Al6P4SbAs (C222)

Al6P4SbAs was derived from In3P2As (I-4m2; itself made from InP by substitution) by replacing 50% of the As by Sb in an ordered pattern, then replacing In by Al.

Method
We optimised the atoms and lattice with plane-wave r2SCAN in our DFT code, keeping the symmetry. We then ran G0W0@r2SCAN (VASP) on the result. For comparison we relaxed it with PBEsol (our DFT code).

Computing times, on virtual CPUs of a shared Intel Xeon server
Method | k-points | One run
r2SCAN (our DFT code) | 4×4×4 | 2.7 min on 1 CPU
PBEsol (our DFT code) | 4×4×4 | 64 s on 1 CPU
rSCAN (VASP) | 4×4×4 | not given
B3LYP (VASP) | 2×2×2 | not given
HSE06 (our DFT code) | 3×3×3 | 2.2 min on 4 CPUs
G0W0@r2SCAN (VASP) | 3×3×3 | not given
evGW@r2SCAN (VASP) | 2×2×2 | not given
One run is the wall time to compute the 12-atom cell from scratch, at fixed geometry with those k-points, plus any analysis of its bands, orbitals and charges, which differs between methods. Semilocal runs correct the energies, forces and stresses of HSE06 (our DFT code) for a coarse k-mesh, and a single run's time leaves them out.

The G0W0@r2SCAN k-mesh misses a band edge, which was reached by a step of 0.10 eV along the r2SCAN bands. Spin-orbit coupling is left out of the properties listed below, though the crystal holds Sb. The formation energy's elemental references include orthorhombic P.

Structure
The crystal is orthorhombic (C222). Its primitive cell in POSCAR format:
Al6P4SbAs
1.0
-3.9785 3.9785 0
-3.979 -3.979 0
1.9895 1.9895 8.4287
P Sb As Al
4 1 1 6
Direct
0.75 0.3301 0.1602
0.25 0.8281 0.1563
0.75 0.6699 0.8398
0.25 0.1719 0.8437
0.75 0 0.5
0.25 0.5 0.5
0.9946 0 0
0.5054 0.5 0
0.0119 0.3517 0.683
0.4881 0.8313 0.683
0.4881 0.1687 0.317
0.0119 0.6483 0.317

Properties
Property | r2SCAN | G0W0@r2SCAN | PBEsol
Band gap (eV) | 1.50 | 1.95 | 1.05
Formation energy (eV/atom) | −0.610 | n/a | −0.445
Volume per atom (Å³) | 22.24 | n/a | 22.12
Bulk modulus (GPa) | 81 | n/a | 77

In r2SCAN the gap is direct; the valence edge is mainly P p, Sb p and As p; the conduction edge is mainly Al p. evGW@r2SCAN tends to overestimate gaps. The self-consistent evGW@r2SCAN in the program VASP gives a band gap of 2.05 eV.

Stability
At 0 K, PBEsol finds no imaginary vibration at the zone centre.